Crystal record: Ti2InGe (P63/mmc)

This crystal was derived from Ti2InC (P63/mmc) by replacing C by Ge.

PBEsol: plane-wave DFT, gave the structure
MACE-MPA-0: machine-learned potential, relaxed for itself
r2SCAN: meta-GGA DFT, relaxed for itself

Computing times, on virtual CPUs of a shared Intel Xeon (Granite Rapids) server
Method | k-points | One run
PBEsol | 12×12×2 | 43 s on 1 CPU
r2SCAN | 12×12×2 | 42 s on 1 CPU
MACE-MPA-0 | n/a | under 1 s on 1 CPU
One run is the wall time to compute the 8-atom cell from scratch, at fixed geometry with those k-points, plus any analysis of its bands, orbitals and charges, which differs between methods.

The density of states is a broadened average over interpolated bands, and can be 20% or more from the value at the Fermi level itself. The resistivity is only the part that phonons cause in a perfect, ordered crystal, by the Boltzmann equation with harmonic phonons and no thermal expansion. In tests, half of 39 compounds measured 1.2 to 2 times PBEsol's, in part from their defects. A third measured more, carbides often several times as much, and a few somewhat less. The mean over directions is the inverse of the mean conductivity, and is near a polycrystal's value.

data_Ti2InGe
_symmetry_space_group_name_H-M 'P63/mmc'
_symmetry_Int_Tables_number 194
_cell_length_a 3.456
_cell_length_b 3.456
_cell_length_c 14.572
_cell_angle_alpha 90
_cell_angle_beta 90
_cell_angle_gamma 120
loop_
_atom_site_label
_atom_site_fract_x
_atom_site_fract_y
_atom_site_fract_z
Ge1 0 0 0
Ti1 0.3333 0.6667 0.1022
In1 0.6667 0.3333 0.25

Property | PBEsol | MACE-MPA-0 | r2SCAN
Formation energy (eV/atom) | −0.266 | −0.201 | −0.288
Volume per atom (Å³) | 18.84 | 19.18 | 19.40
Resistivity from phonons at 300 K (mean over directions), in μΩ cm | 46.8 | n/a | n/a
Bulk modulus (GPa) | 95 | 97 | 92
Density of states at E_F (states/eV per atom) | 0.63 | n/a | 0.59
Shear modulus (GPa) | 47 | 28 | 48
Debye temperature from elasticity (K) | 342 | 270 | 349
Highest phonon at Γ (cm⁻¹) | 311 | 271 | 303

It has no band gap in PBEsol, and the states at the Fermi level are mainly Ti d.

At 0 K, PBEsol finds no imaginary vibration in a supercell of 144 atoms.